Computed properties of Ag3Al3AuSb (Pmm2)

Ag3Al3AuSb was built from Ag3In3SnSb (Pmm2; itself made from Ag3Sn by substitution) by replacing Sn by Au, then replacing In by Al.

PBEsol: plane-wave DFT, gave the structure
PET-OMAD-S: machine-learned potential, relaxed for itself

Computing times, on virtual CPUs of a shared Intel Xeon (Granite Rapids) server
Method | k-points | One run
PBEsol | 9×4×8 | 2.3 min on 1 CPU
PET-OMAD-S | n/a | under 1 s on 1 CPU
One run is the wall time to compute the 8-atom cell from scratch, at fixed geometry with those k-points, plus any analysis of its bands, orbitals and charges, which differs between methods.

A machine-learned potential finds that this structure, once disturbed, distorts and gains at least 21 meV per atom. The density of states is a broadened average over interpolated bands, and can be 20% or more from the value at the Fermi level itself.

{"space_group": "Pmm2 (No. 25)", "abc_angstrom": [3.943, 8.539, 4.323], "angles": [90, 90, 90], "sites": [["Ag", "1c", 0.5, 0, 0.7876], ["Ag", "2g", 0, 0.233, 0.8197], ["Al", "1b", 0, 0.5, 0.1213], ["Al", "2h", 0.5, 0.2124, 0.2727], ["Au", "1a", 0, 0, 0.3141], ["Sb", "1d", 0.5, 0.5, 0.5921]]}

Method | Formation energy (eV/atom) | Volume per atom (Å³) | Density of states at E_F (states/eV per atom)
PBEsol | −0.038 | 18.19 | 0.35
PET-OMAD-S | −0.039 | 18.08 | n/a

It has no band gap in PBEsol.

At 0 K, PET-OMAD-S finds a vibration that is very soft or unstable.